Crystal record: MgCdI2 (P63/mmc)

MgCdI2 was derived from MgHgI2 (P63/mmc) by replacing Hg by Cd.

How was it computed?
We optimised the atoms and lattice with plane-wave r2SCAN in our DFT code, keeping the symmetry. We then ran the hybrid HSE06 (VASP) on the result. For comparison we relaxed it with PBEsol (our DFT code).

Computing times, on virtual CPUs of a shared AMD EPYC server
Method | k-points | One run
r2SCAN (our DFT code) | 7×7×1 | 30 s on 1 CPU
PBEsol (our DFT code) | 7×7×1 | 22 s on 1 CPU
DD-r2SCANH (VASP) | 4×4×1 | not given
HSE06 (VASP) | 4×4×1 | not given
One run is the wall time to compute the 8-atom cell from scratch, at fixed geometry with those k-points, plus any analysis of its bands, orbitals and charges, which differs between methods. One run of DD-r2SCANH (VASP) leaves out the run for its permittivity.

A machine-learned potential finds that this structure, once disturbed, distorts and gains at least 15 meV per atom. Spin-orbit coupling is left out of the properties listed below, though the crystal holds I. The formation energy's elemental references include the I2 molecule.

Where are the atoms?
data_MgCdI2
_symmetry_space_group_name_H-M 'P63/mmc'
_symmetry_Int_Tables_number 194
_cell_length_a 4.131
_cell_length_b 4.131
_cell_length_c 23.349
_cell_angle_alpha 90
_cell_angle_beta 90
_cell_angle_gamma 120
loop_
_atom_site_label
_atom_site_fract_x
_atom_site_fract_y
_atom_site_fract_z
Mg1 0 0 0
I1 0.3333 0.6667 0.0722
Cd1 0.3333 0.6667 0.25

Mg has 6 I at 2.92 Å.

What does the calculation predict?
Property | r2SCAN | HSE06 | PBEsol
Band gap (eV) | 1.58 | 1.73 | 1.23
Formation energy (eV/atom) | −0.815 | n/a | −0.714
Volume per atom (Å³) | 43.14 | n/a | 40.39
Harmonic-mean electron mass (m_e) | 0.357 | n/a | 0.352
Harmonic-mean hole mass (m_e) | 0.71 | n/a | 0.67
Long-wavelength refractive index | 2.12 | n/a | 2.26

In r2SCAN the gap is indirect; the valence edge is mainly Cd s. The hybrid DD-r2SCANH in the program VASP disagrees on the band gap, giving 2.56 eV. AM05 in the program VASP has no result, as it relaxes the crystal to another structure.

What is known of its stability?
At 0 K, r2SCAN finds a vibration that is very soft or unstable.